Relaxed structures: FeB

In FeB, one Fe atom in 12 was replaced by As or Au. All runs used one cell of 24 atoms, in which the atoms and the lattice relaxed.

FeB (Cmcm), spin-polarized, relaxed in HSEsol:
{"group": "Cmcm", "cell": {"a": 2.921, "b": 7.636, "c": 2.921}, "sites": [["B", "4c", 0, 0.4364, 0.75], ["Fe", "4c", 0, 0.1473, 0.75]]}

As substituting for Fe in FeB (Cmcm), 1 in 12, spin-polarized, relaxed in r2SCAN:
{"group": "Imm2", "cell": {"a": 5.902, "b": 8.82, "c": 7.628}, "sites": [["As", "2a", 0, 0, 0.0475], ["B", "2a", 0, 0, 0.3325], ["B", "2b", 0, 0.5, 0.7982], ["B", "4c", 0.2464, 0.5, 0.9416], ["B", "4d", 0, 0.1764, 0.8047], ["B", "4d", 0, 0.3364, 0.3071], ["B", "8e", 0.2477, 0.3275, 0.4381], ["Fe", "2b", 0, 0.5, 0.5144], ["Fe", "4c", 0.2482, 0, 0.729], ["Fe", "4d", 0, 0.1681, 0.5243], ["Fe", "4d", 0, 0.3414, 0.0158], ["Fe", "8e", 0.2411, 0.1653, 0.2275]]}

As substituting for Fe in FeB (Cmcm), 1 in 12, spin-polarized, relaxed in PBEsol:
{"group": "Imm2", "cell": {"a": 5.946, "b": 8.74, "c": 7.278}, "sites": [["As", "2a", 0, 0, 0.0349], ["B", "2a", 0, 0, 0.3474], ["B", "2b", 0, 0.5, 0.797], ["B", "4c", 0.2482, 0.5, 0.9595], ["B", "4d", 0, 0.1919, 0.7908], ["B", "4d", 0, 0.3409, 0.295], ["B", "8e", 0.2476, 0.3219, 0.4378], ["Fe", "2b", 0, 0.5, 0.5096], ["Fe", "4c", 0.2195, 0, 0.75], ["Fe", "4d", 0, 0.1804, 0.5199], ["Fe", "4d", 0, 0.344, 0.0103], ["Fe", "8e", 0.2305, 0.1544, 0.2273]]}

As substituting for Fe in FeB (Cmcm), 1 in 12, spin-polarized, relaxed in HSE06 (doubtful):
{"group": "Imm2", "cell": {"a": 5.945, "b": 9.207, "c": 7.844}, "sites": [["As", "2a", 0, 0, 0.0573], ["B", "2a", 0, 0, 0.3337], ["B", "2b", 0, 0.5, 0.8105], ["B", "4c", 0.2461, 0.5, 0.9273], ["B", "4d", 0, 0.1681, 0.8181], ["B", "4d", 0, 0.3356, 0.3183], ["B", "8e", 0.2496, 0.3305, 0.429], ["Fe", "2b", 0, 0.5, 0.519], ["Fe", "4c", 0.2497, 0.5, 0.2196], ["Fe", "4d", 0, 0.1679, 0.5275], ["Fe", "4d", 0, 0.339, 0.0254], ["Fe", "8e", 0.248, 0.3296, 0.7228]]}

As substituting for Fe in FeB (Cmcm), 1 in 12, spin-polarized, relaxed in HSEsol (doubtful):
{"group": "Imm2", "cell": {"a": 5.91, "b": 9.083, "c": 7.748}, "sites": [["As", "2a", 0, 0, 0.0545], ["B", "2a", 0, 0, 0.332], ["B", "2b", 0, 0.5, 0.8085], ["B", "4c", 0.2465, 0.5, 0.9282], ["B", "4d", 0, 0.169, 0.8172], ["B", "4d", 0, 0.3351, 0.3163], ["B", "8e", 0.2491, 0.3308, 0.4315], ["Fe", "2b", 0, 0.5, 0.5181], ["Fe", "4c", 0.2492, 0.5, 0.2205], ["Fe", "4d", 0, 0.1674, 0.5271], ["Fe", "4d", 0, 0.3399, 0.0246], ["Fe", "8e", 0.2481, 0.3295, 0.7232]]}

Au substituting for Fe in FeB (Cmcm), 1 in 12, spin-polarized, relaxed in r2SCAN:
{"group": "Imm2", "cell": {"a": 5.908, "b": 8.911, "c": 7.656}, "sites": [["Au", "2a", 0, 0, 0.0302], ["B", "2a", 0, 0, 0.3191], ["B", "2b", 0, 0.5, 0.8066], ["B", "4c", 0.2477, 0.5, 0.9373], ["B", "4d", 0, 0.1753, 0.8018], ["B", "4d", 0, 0.3302, 0.308], ["B", "8e", 0.2436, 0.3216, 0.4406], ["Fe", "2b", 0, 0.5, 0.5177], ["Fe", "4c", 0.2474, 0.5, 0.2299], ["Fe", "4d", 0, 0.1611, 0.5203], ["Fe", "4d", 0, 0.3395, 0.0221], ["Fe", "8e", 0.2418, 0.3295, 0.7313]]}

Au substituting for Fe in FeB (Cmcm), 1 in 12, spin-polarized, relaxed in PBEsol (doubtful: it relaxed to a cell whose proportions differ from the given one's by over 8%):
{"group": "Imm2", "cell": {"a": 6.11, "b": 8.53, "c": 7.371}, "sites": [["Au", "2b", 0, 0.5, 0.7195], ["B", "2a", 0, 0, 0.9517], ["B", "2b", 0, 0.5, 0.4247], ["B", "4c", 0.2486, 0, 0.8033], ["B", "4d", 0, 0.1634, 0.4511], ["B", "4d", 0, 0.3203, 0.956], ["B", "8e", 0.2422, 0.1751, 0.3048], ["Fe", "2a", 0, 0, 0.238], ["Fe", "4c", 0.2429, 0.5, 0.0161], ["Fe", "4d", 0, 0.1585, 0.7361], ["Fe", "4d", 0, 0.3287, 0.2352], ["Fe", "8e", 0.2493, 0.1705, 0.0128]]}

Au substituting for Fe in FeB (Cmcm), 1 in 12, spin-polarized, relaxed in HSE06 (doubtful):
{"group": "Imm2", "cell": {"a": 5.973, "b": 9.283, "c": 7.876}, "sites": [["Au", "2a", 0, 0, 0.0359], ["B", "2a", 0, 0, 0.3274], ["B", "2b", 0, 0.5, 0.8203], ["B", "4c", 0.2497, 0.5, 0.9292], ["B", "4d", 0, 0.1696, 0.8166], ["B", "4d", 0, 0.3348, 0.3207], ["B", "8e", 0.247, 0.3254, 0.4256], ["Fe", "2b", 0, 0.5, 0.5291], ["Fe", "4c", 0.2484, 0.5, 0.2207], ["Fe", "4d", 0, 0.165, 0.5265], ["Fe", "4d", 0, 0.3359, 0.0304], ["Fe", "8e", 0.2407, 0.3296, 0.7243]]}

Au substituting for Fe in FeB (Cmcm), 1 in 12, spin-polarized, relaxed in HSEsol (doubtful):
{"group": "Imm2", "cell": {"a": 5.941, "b": 9.183, "c": 7.772}, "sites": [["Au", "2a", 0, 0, 0.0345], ["B", "2a", 0, 0, 0.3258], ["B", "2b", 0, 0.5, 0.8189], ["B", "4c", 0.2497, 0.5, 0.9305], ["B", "4d", 0, 0.1702, 0.8143], ["B", "4d", 0, 0.3344, 0.3195], ["B", "8e", 0.247, 0.3252, 0.4275], ["Fe", "2b", 0, 0.5, 0.5285], ["Fe", "4c", 0.248, 0.5, 0.2212], ["Fe", "4d", 0, 0.1648, 0.5254], ["Fe", "4d", 0, 0.3363, 0.0301], ["Fe", "8e", 0.241, 0.3295, 0.725]]}
